Relaxed structures: Lu2O3

In strained Lu2O3, one Lu atom in 12 was replaced by Sc, Hf or Pb. All runs used one cell of 30 atoms, in which the atoms and the lattice normal to the strained plane relaxed.

Lu2O3 (P-3m1), under -1.5% of biaxial strain in the (0001) plane, relaxed in PBEsol (VASP):
{"group": "P-3m1", "cell": {"a": 3.51, "c": 5.814}, "sites": [["Lu", "2d", "1/3", "2/3", 0.752], ["O", "1a", 0, 0, 0], ["O", "2d", "1/3", "2/3", 0.3564]]}

Sc substituting for Lu in Lu2O3 (P-3m1), under -1.5% of biaxial strain in the (0001) plane, 1 in 12, relaxed in PBEsol (VASP):
{"group": "P31m", "cell": {"a": 6.079, "c": 11.59}, "sites": [["Lu", "1a", 0, 0, 0.1248], ["Lu", "2b", "1/3", "2/3", 0.125], ["Lu", "2b", "1/3", "2/3", 0.6225], ["Lu", "3c", 0, 0.333, 0.3784], ["Lu", "3c", 0, 0.3339, 0.8754], ["O", "1a", 0, 0, 0.3231], ["O", "1a", 0, 0, 0.8221], ["O", "2b", "1/3", "2/3", 0.322], ["O", "2b", "1/3", "2/3", 0.8184], ["O", "3c", 0, 0.3208, 0.6757], ["O", "3c", 0, 0.3328, 0.178], ["O", "3c", 0, 0.66, 0.501], ["O", "3c", 0, 0.6652, 0.9982], ["Sc", "1a", 0, 0, 0.6342]]}

Hf substituting for Lu in Lu2O3 (P-3m1), under -1.5% of biaxial strain in the (0001) plane, 1 in 12, relaxed in PBEsol (VASP):
{"group": "P31m", "cell": {"a": 6.079, "c": 11.577}, "sites": [["Hf", "1a", 0, 0, 0.6261], ["Lu", "1a", 0, 0, 0.1222], ["Lu", "2b", "1/3", "2/3", 0.1244], ["Lu", "2b", "1/3", "2/3", 0.6239], ["Lu", "3c", 0, 0.3274, 0.3774], ["Lu", "3c", 0, 0.333, 0.8765], ["O", "1a", 0, 0, 0.3174], ["O", "1a", 0, 0, 0.8137], ["O", "2b", "1/3", "2/3", 0.3285], ["O", "2b", "1/3", "2/3", 0.8182], ["O", "3c", 0, 0.3238, 0.6742], ["O", "3c", 0, 0.3355, 0.1785], ["O", "3c", 0, 0.6724, 0.9973], ["O", "3c", 0, 0.694, 0.5062]]}

Pb substituting for Lu in Lu2O3 (P-3m1), under -1.5% of biaxial strain in the (0001) plane, 1 in 12, spin-polarized, relaxed in PBEsol (VASP):
{"group": "P31m", "cell": {"a": 6.079, "c": 11.779}, "sites": [["Lu", "1a", 0, 0, 0.1233], ["Lu", "2b", "1/3", "2/3", 0.1234], ["Lu", "2b", "1/3", "2/3", 0.6224], ["Lu", "3c", 0, 0.3345, 0.8785], ["Lu", "3c", 0, 0.3369, 0.3728], ["O", "1a", 0, 0, 0.3263], ["O", "1a", 0, 0, 0.83], ["O", "2b", "1/3", "2/3", 0.3169], ["O", "2b", "1/3", "2/3", 0.8232], ["O", "3c", 0, 0.3309, 0.1778], ["O", "3c", 0, 0.3374, 0.6828], ["O", "3c", 0, 0.634, 0.4968], ["O", "3c", 0, 0.6626, 0.0021], ["Pb", "1a", 0, 0, 0.6163]]}
